Relaxed structures: Ba2YInAg2S2Se4

A uniaxial stress strained Ba2YInAg2S2Se4 along [100]. Positive strain is tensile. Indices refer to the conventional cell of the ordered crystal (C2/m). The atoms and the rest of the lattice relaxed, so that the only stress is the imposed one.

Ba2YInAg2S2Se4 (C2/m), -0.75% uniaxial strain along [100], relaxed in HSE06:
{"group": "C2/m", "cell": {"a": 13.771, "b": 4.206, "c": 10.608, "beta": 90.65}, "sites": [["Ag", "4i", 0.0306, 0.5, 0.7415], ["Ba", "4i", 0.2412, 0.5, 0.251], ["In", "2a", 0, 0, 0], ["S", "4i", 0.0726, 0, 0.2498], ["Se", "4i", 0.1313, 0.5, 0.9575], ["Se", "4i", 0.1412, 0.5, 0.5467], ["Y", "2c", 0, 0, 0.5]]}

Ba2YInAg2S2Se4 (C2/m), -0.75% uniaxial strain along [100], relaxed in PBEsol:
{"group": "C2/m", "cell": {"a": 13.484, "b": 4.161, "c": 10.478, "beta": 90.79}, "sites": [["Ag", "4i", 0.0304, 0.5, 0.7383], ["Ba", "4i", 0.2427, 0.5, 0.2501], ["In", "2a", 0, 0, 0], ["S", "4i", 0.0723, 0, 0.249], ["Se", "4i", 0.1345, 0.5, 0.9554], ["Se", "4i", 0.1442, 0.5, 0.5457], ["Y", "2c", 0, 0, 0.5]]}

Ba2YInAg2S2Se4 (C2/m), -0.75% uniaxial strain along [100], relaxed in r2SCAN:
{"group": "C2/m", "cell": {"a": 13.771, "b": 4.216, "c": 10.61, "beta": 90.72}, "sites": [["Ag", "4i", 0.0305, 0.5, 0.7398], ["Ba", "4i", 0.2419, 0.5, 0.2499], ["In", "2a", 0, 0, 0], ["S", "4i", 0.0718, 0, 0.2486], ["Se", "4i", 0.1319, 0.5, 0.9562], ["Se", "4i", 0.1415, 0.5, 0.5462], ["Y", "2c", 0, 0, 0.5]]}

Ba2YInAg2S2Se4 (C2/m), +0.75% uniaxial strain along [100], relaxed in HSE06:
{"group": "C2/m", "cell": {"a": 13.98, "b": 4.192, "c": 10.571, "beta": 90.62}, "sites": [["Ag", "4i", 0.0301, 0.5, 0.7416], ["Ba", "4i", 0.2404, 0.5, 0.2516], ["In", "2a", 0, 0, 0], ["S", "4i", 0.0729, 0, 0.25], ["Se", "4i", 0.1301, 0.5, 0.9575], ["Se", "4i", 0.1402, 0.5, 0.547], ["Y", "2c", 0, 0, 0.5]]}

Ba2YInAg2S2Se4 (C2/m), +0.75% uniaxial strain along [100], relaxed in PBEsol:
{"group": "C2/m", "cell": {"a": 13.687, "b": 4.145, "c": 10.437, "beta": 90.73}, "sites": [["Ag", "4i", 0.0299, 0.5, 0.7384], ["Ba", "4i", 0.2421, 0.5, 0.2504], ["In", "2a", 0, 0, 0], ["S", "4i", 0.0726, 0, 0.2489], ["Se", "4i", 0.1333, 0.5, 0.9553], ["Se", "4i", 0.1433, 0.5, 0.5458], ["Y", "2c", 0, 0, 0.5]]}

Ba2YInAg2S2Se4 (C2/m), +0.75% uniaxial strain along [100], relaxed in r2SCAN:
{"group": "C2/m", "cell": {"a": 13.979, "b": 4.2, "c": 10.57, "beta": 90.69}, "sites": [["Ag", "4i", 0.03, 0.5, 0.7398], ["Ba", "4i", 0.2412, 0.5, 0.2503], ["In", "2a", 0, 0, 0], ["S", "4i", 0.0721, 0, 0.2486], ["Se", "4i", 0.1308, 0.5, 0.9561], ["Se", "4i", 0.1406, 0.5, 0.5465], ["Y", "2c", 0, 0, 0.5]]}

Ba2YInAg2S2Se4 (C2/m), +1.5% uniaxial strain along [100], relaxed in HSE06:
{"group": "C2/m", "cell": {"a": 14.084, "b": 4.185, "c": 10.552, "beta": 90.62}, "sites": [["Ag", "4i", 0.0298, 0.5, 0.7416], ["Ba", "4i", 0.2399, 0.5, 0.2518], ["In", "2a", 0, 0, 0], ["S", "4i", 0.073, 0, 0.2501], ["Se", "4i", 0.1295, 0.5, 0.9575], ["Se", "4i", 0.1397, 0.5, 0.5472], ["Y", "2c", 0, 0, 0.5]]}

Ba2YInAg2S2Se4 (C2/m), +1.5% uniaxial strain along [100], relaxed in PBEsol:
{"group": "C2/m", "cell": {"a": 13.789, "b": 4.138, "c": 10.416, "beta": 90.7}, "sites": [["Ag", "4i", 0.0297, 0.5, 0.7384], ["Ba", "4i", 0.2418, 0.5, 0.2506], ["In", "2a", 0, 0, 0], ["S", "4i", 0.0727, 0, 0.2489], ["Se", "4i", 0.1328, 0.5, 0.9552], ["Se", "4i", 0.1428, 0.5, 0.546], ["Y", "2c", 0, 0, 0.5]]}

Ba2YInAg2S2Se4 (C2/m), +1.5% uniaxial strain along [100], relaxed in r2SCAN:
{"group": "C2/m", "cell": {"a": 14.083, "b": 4.193, "c": 10.55, "beta": 90.69}, "sites": [["Ag", "4i", 0.0297, 0.5, 0.7398], ["Ba", "4i", 0.2409, 0.5, 0.2505], ["In", "2a", 0, 0, 0], ["S", "4i", 0.0722, 0, 0.2487], ["Se", "4i", 0.1303, 0.5, 0.956], ["Se", "4i", 0.1401, 0.5, 0.5466], ["Y", "2c", 0, 0, 0.5]]}

Ba2YInAg2S2Se4 (C2/m), +1.5% uniaxial strain along [100], other dimensions held, relaxed in HSE06:
{"group": "C2/m", "cell": {"a": 14.084, "b": 4.199, "c": 10.589, "beta": 90.64}, "sites": [["Ag", "4i", 0.0298, 0.5, 0.7417], ["Ba", "4i", 0.2396, 0.5, 0.2522], ["In", "2a", 0, 0, 0], ["S", "4i", 0.0728, 0, 0.2505], ["Se", "4i", 0.1292, 0.5, 0.9575], ["Se", "4i", 0.1395, 0.5, 0.5475], ["Y", "2c", 0, 0, 0.5]]}

Ba2YInAg2S2Se4 (C2/m), +1.5% uniaxial strain along [100], other dimensions held, relaxed in PBEsol:
{"group": "C2/m", "cell": {"a": 13.789, "b": 4.153, "c": 10.458, "beta": 90.78}, "sites": [["Ag", "4i", 0.0297, 0.5, 0.7383], ["Ba", "4i", 0.2415, 0.5, 0.2508], ["In", "2a", 0, 0, 0], ["S", "4i", 0.0724, 0, 0.2492], ["Se", "4i", 0.1325, 0.5, 0.9551], ["Se", "4i", 0.1425, 0.5, 0.5463], ["Y", "2c", 0, 0, 0.5]]}

Ba2YInAg2S2Se4 (C2/m), +1.5% uniaxial strain along [100], other dimensions held, relaxed in r2SCAN:
{"group": "C2/m", "cell": {"a": 14.083, "b": 4.208, "c": 10.59, "beta": 90.72}, "sites": [["Ag", "4i", 0.0297, 0.5, 0.7399], ["Ba", "4i", 0.2405, 0.5, 0.2508], ["In", "2a", 0, 0, 0], ["S", "4i", 0.072, 0, 0.2491], ["Se", "4i", 0.13, 0.5, 0.956], ["Se", "4i", 0.1399, 0.5, 0.5469], ["Y", "2c", 0, 0, 0.5]]}
